Relaxed structures: CuInAl

The outermost plane of In on both faces of a (110) film of CuInAl was replaced by Mg, Ga or Tl. The film has 12 atoms in its cell. They relaxed, at the in-plane lattice that an earlier step gave it.

A (110) film of CuInAl, about 9 Å thick, relaxed in PBE (VASP):
12
Lattice="6.0956 0 0 0 4.3102 0 0 0 19.4654" pbc="T T F"
In 1.371 0 6.192
Cu 3.059 2.155 6.51
Al 4.534 0 6.57
Al 1.567 2.155 8.585
Cu 0.082 0 8.654
In 4.627 2.155 8.652
In 1.579 0 10.814
Cu 3.129 2.155 10.812
Al 4.615 0 10.881
Al 1.486 2.155 12.895
Cu 0.011 0 12.955
In 4.419 2.155 13.273

A (110) film of CuInAl, about 9 Å thick, with Mg for the outermost In, relaxed in PBE (VASP):
12
Lattice="6.0956 0 0 0 4.3102 0 0 0 20.0798" pbc="T T F"
Mg 1.505 0 6.726
Cu 3.115 2.155 6.931
Al 4.458 0 6.988
Cu 0.031 0 8.868
Al 1.513 2.155 8.856
In 4.617 2.155 9.1
In 1.569 0 10.979
Al 4.561 0 11.223
Cu 3.079 2.155 11.211
Cu 0.067 0 13.149
Al 1.41 2.155 13.092
Mg 4.553 2.155 13.354

A (110) film of CuInAl, about 9 Å thick, with Ga for the outermost In, relaxed in PBE (VASP):
12
Lattice="6.0956 0 0 0 4.3102 0 0 0 20.0798" pbc="T T F"
Cu 3.012 2.155 6.903
Al 4.407 0 6.979
Ga 1.701 0 7.058
Cu 0.026 0 8.867
Al 1.511 2.155 8.904
In 4.582 2.155 9.03
In 1.534 0 11.049
Al 4.558 0 11.176
Cu 3.074 2.155 11.213
Ga 4.749 2.155 13.022
Al 1.359 2.155 13.101
Cu 6.06 0 13.177

A (110) film of CuInAl, about 9 Å thick, with Tl for the outermost In, relaxed in PBE (VASP):
12
Lattice="6.0956 0 0 0 4.3102 0 0 0 20.0798" pbc="T T F"
Tl 1.314 0 6.282
Cu 3.095 2.155 6.86
Al 4.468 0 6.99
Cu 0.108 0 8.936
Al 1.584 2.155 8.88
In 4.67 2.155 9.017
In 1.622 0 11.063
Cu 3.155 2.155 11.144
Al 4.632 0 11.2
Al 1.421 2.155 13.089
Cu 0.047 0 13.22
Tl 4.361 2.155 13.798
